Computed properties of TaCr2N (Cmmm)

TaCr2N was built from TaV2N (C2/m) by replacing V by Cr.

Method
Our DFT code relaxed the cell in r2SCAN, with our DFT code's soft PAW datasets, plane waves to 500 eV, Gaussian smearing of 0.1 eV. That geometry also served for RPA@r2SCAN (VASP). A copy was also relaxed with the hybrid HSE06 (our DFT code) and PBEsol (our DFT code).

Computing times, on virtual CPUs of a shared AMD EPYC server
Method | k-points | One run
r2SCAN (our DFT code) | 10×10×14 | 49 s on 1 CPU
PBEsol (our DFT code) | 10×10×14 | 38 s on 1 CPU
r2SCAN+rVV10 (our DFT code) | 10×10×14 | 71 s on 1 CPU
HSE06 (our DFT code) | 8×8×11 | 54 s on 2 CPUs
RPA@r2SCAN (VASP) | n/a | not given
One run is the wall time to compute the 4-atom cell from scratch, at fixed geometry with those k-points, plus any analysis of its bands, orbitals and charges, which differs between methods. The RPA's time for a cell covers about twenty starts of its program, on the primitive cell and several k-meshes, which count as one run.

The properties listed below are for a state with no moment on Cr. The RPA's numerical error is about 5 meV per atom in a crystal with a clear gap and 15 in one without, or at times three times that, so it doesn't resolve smaller differences. Its formation energies count from magnetic elements whose own energies can be 0.1 to 0.2 eV per atom off. HSE06 tends to make a metal's bands too wide and its moments too large, so a GGA is often nearer to measurement. The density of states is a broadened average over interpolated bands, and can be 20% or more from the value at the Fermi level itself.

Structure
The crystal is orthorhombic, Cmmm (No. 65), with a = 4.290 Å, b = 7.532 Å, c = 2.865 Å. Its sites are N 2b (0, 1/2, 0); Cr 4j (0, 0.328, 1/2); Ta 2a (0, 0, 0).

Properties
Formation energy (eV/atom): r2SCAN gives −0.318, HSE06 gives 0.155, PBEsol gives −0.503, RPA@r2SCAN gives −0.431
Volume per atom (Å³): r2SCAN gives 11.57, HSE06 gives 11.35, PBEsol gives 11.41
Bulk modulus (GPa): HSE06 gives 303, PBEsol gives 281
Density of states at E_F (states/eV per atom): r2SCAN gives 0.67, HSE06 gives 0.49, PBEsol gives 0.71
Shear modulus (GPa): PBEsol gives 97
Debye temperature from elasticity (K): PBEsol gives 445
Highest phonon at Γ (cm⁻¹): r2SCAN gives 637, HSE06 gives 634, PBEsol gives 661

It has no band gap in r2SCAN, and the states at the Fermi level are mainly Cr d. It has none in HSE06 either. The machine-learned potential MACE-MPA-0 disagrees on the bulk modulus, giving 199 GPa.

Stability
At 0 K, r2SCAN finds no imaginary vibration at the zone centre.